Relaxed structures: Pb4SSeTe2

One point defect at a time was put into Pb4SSeTe2: S-on-Se antisite; Se-on-Pb antisite (next to 1 S, 2 Se and 3 Te). The perfect cell has 32 atoms. Its lattice was held, and the atoms relaxed.

Pb4SSeTe2 (P-1), relaxed in PBE (Quantum ESPRESSO):
{"group": "P-1", "cell": {"a": 4.477, "b": 7.754, "c": 7.756, "alpha": 99.6, "beta": 106.77, "gamma": 90.0}, "sites": [["Pb", "2i", 0.1165, 0.3645, 0.2318], ["Pb", "2i", 0.3866, 0.122, 0.7732], ["S", "1a", 0, 0, 0], ["Se", "1e", 0.5, 0.5, 0], ["Te", "2i", 0.2455, 0.7493, 0.4931]]}

A neutral S-on-Se antisite in Pb4SSeTe2 (P-1), 32-atom cell, relaxed in PBE (Quantum ESPRESSO):
{"group": "P-1", "cell": {"a": 10.011, "b": 10.012, "c": 11.844, "alpha": 65.01, "beta": 75.32, "gamma": 72.53}, "sites": [["Pb", "2i", 0.0253, 0.7025, 0.3529], ["Pb", "2i", 0.106, 0.1618, 0.03], ["Pb", "2i", 0.1431, 0.5885, 0.7198], ["Pb", "2i", 0.2321, 0.0436, 0.3986], ["Pb", "2i", 0.2742, 0.4526, 0.1042], ["Pb", "2i", 0.3566, 0.9142, 0.7737], ["Pb", "2i", 0.3964, 0.3309, 0.4713], ["Pb", "2i", 0.4758, 0.7975, 0.1454], ["S", "1f", 0.5, 0, 0.5], ["S", "2i", 0.1259, 0.3737, 0.3759], ["S", "2i", 0.3761, 0.1238, 0.1265], ["Se", "1c", 0, 0.5, 0], ["Se", "2i", 0.2496, 0.2494, 0.7498], ["Te", "2i", 0.0619, 0.9421, 0.6845], ["Te", "2i", 0.1862, 0.8091, 0.0616], ["Te", "2i", 0.3166, 0.6882, 0.4355], ["Te", "2i", 0.4343, 0.5586, 0.8143]]}

A neutral Se-on-Pb antisite (next to 1 S, 2 Se and 3 Te) in Pb4SSeTe2 (P-1), 32-atom cell, relaxed in PBE (Quantum ESPRESSO):
32
Lattice="6.076 -2.2383 7.6344 7.4258 6.715 -0.0007 -1.3498 8.9534 7.6351" pbc="T T T"
Pb 5.713 4.567 0.818
Te 3.301 2.136 2.037
Se 1.718 0.125 2.568
Pb 1.168 4.495 2.829
Se 6.688 4.437 3.877
Se 6.751 8.952 3.949
Pb 4.957 6.684 4.763
Pb 4.89 2.258 4.883
Te 2.614 4.511 5.791
Te 2.605 8.947 5.768
Te 10.134 6.714 5.929
Pb 8.016 4.485 6.612
Pb 0.484 6.758 6.599
Pb 8.03 8.938 6.646
S 6.008 6.727 7.735
S 5.975 11.158 7.743
S 6.014 2.336 7.761
Pb 4.343 4.409 8.509
Pb 4.342 8.927 8.493
Pb 11.695 6.645 8.555
Te 1.756 6.954 9.549
Te 9.468 4.436 9.631
Te 9.477 8.98 9.633
Pb 7.368 6.71 10.354
Pb 7.237 11.179 10.409
Se 5.323 4.471 11.445
Se 5.356 8.967 11.508
Pb 3.439 6.738 12.444
Pb 10.994 8.89 12.409
Te 8.647 11.138 13.421
Pb 6.636 8.891 14.26
S 11.933 13.314 15.01
